Relaxed structures: NaPb2O6I

In NaPb2O6I, every O atom was replaced by S or Se. Each began in the structure of NaPb2O6I, and the atoms and the lattice relaxed within its symmetry.

NaPb2O6I (Fm-3m), unstable to distortion according to a learned potential, relaxed in PBE (VASP):
{"group": "Fm-3m", "cell": {"a": 8.275}, "sites": [["I", "4a", 0, 0, 0], ["Na", "4b", 0, 0, 0.5], ["O", "24e", 0, 0, 0.2292], ["Pb", "8c", 0.25, 0.25, 0.25]]}
